Relaxed structures: AlP

One point defect at a time was put into AlP: Al vacancy; P-on-Al antisite; Al interstitial. The perfect cell has 32 atoms. Its lattice was held, and the atoms relaxed.

A neutral Al vacancy in AlP (F-43m), 32-atom cell, spin-polarized, relaxed in PBEsol (GPAW):
{"group": "I-43m", "cell": {"a": 10.952}, "sites": [["Al", "6b", 0, 0, 0.5], ["Al", "24g", 0, 0.2472, 0.7528], ["P", "8c", 0.1198, 0.1198, 0.1198], ["P", "24g", 0.1249, 0.3741, 0.3741]]}

A neutral P-on-Al antisite in AlP (F-43m), 32-atom cell, relaxed in PBEsol (GPAW):
{"group": "I-43m", "cell": {"a": 10.952}, "sites": [["Al", "6b", 0, 0, 0.5], ["Al", "24g", 0.0012, 0.2501, 0.7499], ["P", "2a", 0, 0, 0], ["P", "8c", 0.1261, 0.1261, 0.1261], ["P", "24g", 0.1245, 0.3747, 0.3747]]}

A neutral Al interstitial in AlP (F-43m), 32-atom cell, spin-polarized, relaxed in PBEsol (GPAW):
{"group": "I-43m", "cell": {"a": 10.952}, "sites": [["Al", "2a", 0, 0, 0], ["Al", "8c", 0.2445, 0.2445, 0.2445], ["Al", "12d", 0, 0.25, 0.5], ["Al", "12e", 0, 0, 0.2585], ["P", "8c", 0.1276, 0.1276, 0.8724], ["P", "24g", 0.1229, 0.3744, 0.6256]]}
